Relaxed structures: WSi2

In WSi2, one Si atom in 18 was replaced by Be, Mo or Pd. All runs used one cell of 27 atoms, in which the atoms and the lattice relaxed.

Be substituting for Si in WSi2 (P6222), 1 in 18, relaxed in r2SCAN:
27
Lattice="-6.9043 3.9825 -0.0092 0 -7.9651 0 -2.2926 3.9825 6.5001" pbc="T T T"
Be 0 -6.647 0
Si -2.228 -5.329 0.009
W -4.577 -3.999 -0.006
W 0 -3.969 0
Si -2.297 -2.693 -0.003
Si 0 -1.223 0
W -2.327 -0.016 -0.004
Si -4.607 1.289 -0.006
Si -3.49 -0.652 2.15
Si -1.078 0.672 2.079
Si -5.786 3.348 2.145
Si -1.16 -4.628 2.181
Si -3.412 -3.343 2.164
W -5.753 -1.988 2.181
W -1.14 -2.003 2.171
Si -5.727 0.649 2.163
W -3.45 1.991 2.163
W -3.444 -1.988 4.31
Si -5.707 -0.652 4.341
Si -3.47 0.649 4.328
W -5.747 1.991 4.328
Si -8.037 3.337 4.31
Si -3.411 3.348 4.346
Si -5.785 4.622 4.327
W -8.057 5.962 4.32
Si -8.119 0.672 4.411
Si -6.969 2.636 6.481

Be substituting for Si in WSi2 (P6222), 1 in 18, relaxed in PBEsol:
27
Lattice="-6.8965 3.9787 -0.0093 0 -7.9574 0 -2.2898 3.9787 6.4938" pbc="T T T"
Be 0 -6.641 0
Si -2.224 -5.326 0.01
W -4.573 -3.994 -0.005
W 0 -3.967 0
Si -2.294 -2.689 -0.003
Si 0 -1.222 0
Si -4.603 1.29 -0.007
Si -3.483 -0.652 2.147
Si -1.077 0.673 2.075
Si -5.777 3.342 2.144
Si -1.158 -4.622 2.18
Si -3.41 -3.338 2.161
W -5.747 -1.987 2.177
W -1.138 -2.001 2.169
Si -5.722 0.649 2.161
W -3.446 1.989 2.16
W -3.44 -1.987 4.308
Si -5.703 -0.652 4.337
Si -3.464 0.649 4.323
W -5.74 1.989 4.325
Si -8.029 3.335 4.304
Si -3.41 3.342 4.34
Si -5.776 4.619 4.323
W -8.048 5.956 4.315
Si -8.11 0.673 4.409
Si -6.963 2.631 6.475
W -4.613 3.963 6.489

Be substituting for Si in WSi2 (P6222), 1 in 18, relaxed in r2SCAN+D3(BJ)-ATM:
27
Lattice="-6.8825 3.9699 -0.009 0 -7.9397 0 -2.2855 3.9699 6.4843" pbc="T T T"
Be 0 -6.627 0
Si -2.222 -5.311 0.01
W -4.563 -3.986 -0.005
W 0 -3.956 0
Si -2.29 -2.685 -0.003
Si 0 -1.218 0
Si -4.593 1.285 -0.006
Si -3.479 -0.65 2.145
Si -1.074 0.67 2.074
Si -5.767 3.337 2.14
Si -1.157 -4.613 2.175
Si -3.401 -3.332 2.159
W -5.735 -1.982 2.174
W -1.136 -1.996 2.166
Si -5.709 0.646 2.158
W -3.438 1.984 2.158
W -3.433 -1.982 4.302
Si -5.689 -0.65 4.33
Si -3.459 0.646 4.318
W -5.73 1.984 4.318
Si -8.011 3.327 4.3
Si -3.401 3.337 4.335
Si -5.767 4.608 4.316
W -8.032 5.943 4.31
Si -8.094 0.67 4.401
Si -6.946 2.629 6.466
W -4.605 3.954 6.48

Mo substituting for Si in WSi2 (P6222), 1 in 18, relaxed in r2SCAN:
27
Lattice="-6.9386 4.0117 -0.0193 0 -8.0233 0 -2.2942 4.0117 6.5885" pbc="T T T"
Mo 0 -6.622 0
W -4.589 -4.052 0.003
W 0 -3.936 0
Si -4.664 -1.333 -0.004
Si 0 -1.241 0
Si -4.62 1.298 -0.006
Si -1.157 -4.715 2.187
Si -3.413 -3.388 2.19
W -1.149 -2.034 2.198
Si -3.508 -0.625 2.163
Si -1.133 0.627 2.188
Si -5.753 0.669 2.194
W -3.468 2.016 2.193
Si -5.833 3.364 2.16
W -5.766 -1.975 2.277
W -3.467 -1.975 4.292
Si -5.725 -0.625 4.406
Si -8.1 0.627 4.382
Si -3.479 0.669 4.375
W -5.765 2.016 4.376
Si -8.076 3.309 4.383
Si -3.4 3.364 4.409
Si -5.82 4.635 4.379
W -8.084 5.99 4.372
Si -4.569 -1.333 6.573
Si -4.613 1.298 6.575
W -4.644 3.972 6.566

Mo substituting for Si in WSi2 (P6222), 1 in 18, relaxed in PBEsol:
27
Lattice="-6.9276 4.0087 -0.0156 0 -8.0174 0 -2.2941 4.0087 6.5796" pbc="T T T"
Mo 0 -6.63 0
W -4.583 -4.049 -0.002
W 0 -3.937 0
Si -4.666 -1.342 -0.005
Si 0 -1.243 0
Si -4.616 1.299 -0.005
Si -1.157 -4.704 2.187
Si -3.415 -3.381 2.186
W -1.147 -2.034 2.2
Si -3.505 -0.624 2.162
Si -1.129 0.628 2.181
Si -5.75 0.669 2.195
W -3.47 2.019 2.19
Si -5.819 3.363 2.162
W -5.761 -1.974 2.276
W -3.461 -1.974 4.288
Si -5.717 -0.624 4.403
Si -8.093 0.628 4.384
Si -3.472 0.669 4.369
W -5.751 2.019 4.374
Si -8.065 3.314 4.377
Si -3.403 3.363 4.402
Si -5.807 4.636 4.378
W -8.075 5.983 4.364
Si -4.556 -1.342 6.569
Si -4.606 1.299 6.569
W -4.639 3.969 6.566

Mo substituting for Si in WSi2 (P6222), 1 in 18, relaxed in r2SCAN+D3(BJ)-ATM:
27
Lattice="-6.9155 3.9988 -0.0203 0 -7.9976 0 -2.2856 3.9988 6.5723" pbc="T T T"
Mo 0 -6.602 0
W -4.573 -4.039 0.003
W 0 -3.922 0
Si -4.645 -1.326 -0.003
Si 0 -1.24 0
Si -4.605 1.295 -0.007
Si -1.153 -4.699 2.18
Si -3.402 -3.378 2.185
W -1.146 -2.026 2.193
Si -3.494 -0.624 2.158
Si -1.13 0.625 2.183
Si -5.732 0.666 2.187
W -3.454 2.008 2.189
Si -5.813 3.355 2.154
W -5.745 -1.97 2.269
W -3.456 -1.97 4.283
Si -5.707 -0.624 4.394
Si -8.071 0.625 4.369
Si -3.469 0.666 4.365
W -5.747 2.008 4.363
Si -8.049 3.299 4.372
Si -3.388 3.355 4.398
Si -5.799 4.619 4.367
W -8.055 5.972 4.359
W -4.628 3.958 6.549
Si -4.556 -1.326 6.555
Si -4.596 1.295 6.559

Pd substituting for Si in WSi2 (P6222), 1 in 18, relaxed in r2SCAN:
27
Lattice="-6.9744 4.0228 -0.0277 0 -8.0455 0 -2.2978 4.0228 6.5046" pbc="T T T"
Pd 0 -6.72 0
Si -2.196 -5.402 0
W -4.557 -4.084 0.002
W 0 -3.921 0
Si 0 -1.204 0
Si -4.644 1.312 -0.015
Si -3.539 -0.626 2.12
Si -1.104 0.645 2.103
Si -5.843 3.381 2.126
Si -1.159 -4.67 2.172
Si -3.408 -3.404 2.152
W -1.142 -2.023 2.176
Si -5.772 0.66 2.16
W -3.47 2.013 2.159
W -5.769 -1.995 2.272
W -3.503 -1.995 4.205
Si -3.5 0.66 4.317
W -5.802 2.013 4.318
Si -8.113 3.375 4.305
Si -5.864 4.641 4.325
W -8.131 6.023 4.301
Si -5.733 -0.626 4.357
Si -8.168 0.645 4.373
Si -3.429 3.381 4.351
Si -4.628 1.312 6.492
Si -7.076 2.644 6.477
W -4.716 3.962 6.475

Pd substituting for Si in WSi2 (P6222), 1 in 18, relaxed in PBEsol:
27
Lattice="-6.9629 4.0177 -0.0275 0 -8.0354 0 -2.2941 4.0177 6.4997" pbc="T T T"
Pd 0 -6.709 0
Si -2.19 -5.398 0
W -4.552 -4.078 0
W 0 -3.916 0
Si 0 -1.201 0
Si -4.638 1.311 -0.016
Si -3.408 -3.397 2.148
Si -3.532 -0.628 2.117
Si -1.101 0.648 2.1
Si -5.829 3.375 2.129
Si -1.156 -4.664 2.172
W -1.139 -2.021 2.175
Si -5.766 0.66 2.159
W -3.465 2.012 2.154
W -5.761 -1.993 2.268
W -3.496 -1.993 4.204
Si -3.491 0.66 4.313
W -5.792 2.012 4.318
Si -8.101 3.371 4.3
Si -3.428 3.375 4.343
Si -5.849 4.639 4.324
W -8.118 6.014 4.298
Si -5.725 -0.628 4.355
Si -8.156 0.648 4.372
Si -4.619 1.311 6.488
Si -7.067 2.637 6.472
W -4.705 3.957 6.472

Pd substituting for Si in WSi2 (P6222), 1 in 18, relaxed in r2SCAN+D3(BJ)-ATM:
27
Lattice="-6.9524 4.0097 -0.0285 0 -8.0194 0 -2.2897 4.0097 6.4891" pbc="T T T"
Pd 0 -6.699 0
Si -2.193 -5.381 -0.001
W -4.542 -4.07 0.001
W 0 -3.908 0
Si 0 -1.201 0
Si -4.63 1.307 -0.016
Si -3.398 -3.393 2.147
Si -3.527 -0.625 2.115
Si -1.102 0.644 2.1
Si -5.824 3.37 2.121
Si -1.155 -4.656 2.166
W -1.138 -2.016 2.17
Si -5.753 0.658 2.154
W -3.459 2.006 2.153
W -5.751 -1.989 2.264
W -3.491 -1.989 4.197
Si -5.715 -0.625 4.346
Si -3.489 0.658 4.307
W -5.783 2.006 4.308
Si -8.087 3.363 4.294
Si -3.418 3.37 4.34
Si -5.844 4.627 4.314
W -8.104 6.004 4.29
Si -8.141 0.644 4.361
Si -4.612 1.307 6.477
Si -7.049 2.638 6.462
W -4.7 3.949 6.46
